Relaxed structures: MgZrGa6

One point defect at a time was put into MgZrGa6: Mg vacancy; Zr vacancy. The perfect cell has 32 atoms. Its lattice was held, and the atoms relaxed.

MgZrGa6 (P4/mmm), relaxed in PBEsol:
{"group": "P4/mmm", "cell": {"a": 5.834, "c": 3.994}, "sites": [["Ga", "2f", 0, 0.5, 0], ["Ga", "4k", 0.2475, 0.2475, 0.5], ["Mg", "1a", 0, 0, 0], ["Zr", "1c", 0.5, 0.5, 0]]}

MgZrGa6 (P4/mmm), relaxed in r2SCAN+SOC:
{"group": "P4/mmm", "cell": {"a": 5.845, "c": 4.022}, "sites": [["Ga", "2f", 0, 0.5, 0], ["Ga", "4k", 0.2464, 0.2464, 0.5], ["Mg", "1a", 0, 0, 0], ["Zr", "1c", 0.5, 0.5, 0]]}

A neutral Mg vacancy in MgZrGa6 (P4/mmm), 32-atom cell, relaxed in r2SCAN:
{"group": "I4/mmm", "cell": {"a": 8.268, "c": 16.09}, "sites": [["Ga", "8f", 0.25, 0.25, 0.25], ["Ga", "8h", 0.2386, 0.2386, 0], ["Ga", "16n", 0, 0.239, 0.1215], ["Ga", "16n", 0, 0.2483, 0.3748], ["Mg", "2b", 0, 0, 0.5], ["Mg", "4e", 0, 0, 0.25], ["Zr", "4c", 0, 0.5, 0], ["Zr", "4d", 0, 0.5, 0.25]]}

A neutral Mg vacancy in MgZrGa6 (P4/mmm), 32-atom cell, relaxed in PBEsol:
{"group": "I4/mmm", "cell": {"a": 8.25, "c": 15.975}, "sites": [["Ga", "8f", 0.25, 0.25, 0.25], ["Ga", "8h", 0.2392, 0.2392, 0], ["Ga", "16n", 0, 0.2404, 0.1216], ["Ga", "16n", 0, 0.2496, 0.3749], ["Mg", "2b", 0, 0, 0.5], ["Mg", "4e", 0, 0, 0.2502], ["Zr", "4c", 0, 0.5, 0], ["Zr", "4d", 0, 0.5, 0.25]]}

A neutral Mg vacancy in MgZrGa6 (P4/mmm), 32-atom cell, relaxed in r2SCAN+SOC:
{"group": "I4/mmm", "cell": {"a": 8.267, "c": 16.089}, "sites": [["Ga", "8f", 0.25, 0.25, 0.25], ["Ga", "8h", 0.2386, 0.2386, 0], ["Ga", "16n", 0, 0.239, 0.1215], ["Ga", "16n", 0, 0.2483, 0.3748], ["Mg", "2b", 0, 0, 0.5], ["Mg", "4e", 0, 0, 0.25], ["Zr", "4c", 0, 0.5, 0], ["Zr", "4d", 0, 0.5, 0.25]]}

A neutral Zr vacancy in MgZrGa6 (P4/mmm), 32-atom cell, relaxed in r2SCAN:
{"group": "I4/mmm", "cell": {"a": 8.268, "c": 16.09}, "sites": [["Ga", "8f", 0.25, 0.25, 0.25], ["Ga", "8h", 0.2423, 0.2423, 0], ["Ga", "16n", 0, 0.2417, 0.1192], ["Ga", "16n", 0, 0.2546, 0.3761], ["Mg", "4c", 0, 0.5, 0], ["Mg", "4d", 0, 0.5, 0.25], ["Zr", "2b", 0, 0, 0.5], ["Zr", "4e", 0, 0, 0.2512]]}

A neutral Zr vacancy in MgZrGa6 (P4/mmm), 32-atom cell, relaxed in PBEsol:
{"group": "I4/mmm", "cell": {"a": 8.25, "c": 15.975}, "sites": [["Ga", "8f", 0.25, 0.25, 0.25], ["Ga", "8h", 0.2442, 0.2442, 0], ["Ga", "16n", 0, 0.2413, 0.1193], ["Ga", "16n", 0, 0.2535, 0.3759], ["Mg", "4c", 0, 0.5, 0], ["Mg", "4d", 0, 0.5, 0.25], ["Zr", "2b", 0, 0, 0.5], ["Zr", "4e", 0, 0, 0.251]]}

A neutral Zr vacancy in MgZrGa6 (P4/mmm), 32-atom cell, relaxed in r2SCAN+SOC:
{"group": "I4/mmm", "cell": {"a": 8.267, "c": 16.089}, "sites": [["Ga", "8f", 0.25, 0.25, 0.25], ["Ga", "8h", 0.2423, 0.2423, 0], ["Ga", "16n", 0, 0.2417, 0.1192], ["Ga", "16n", 0, 0.2546, 0.3761], ["Mg", "4c", 0, 0.5, 0], ["Mg", "4d", 0, 0.5, 0.25], ["Zr", "2b", 0, 0, 0.5], ["Zr", "4e", 0, 0, 0.2512]]}
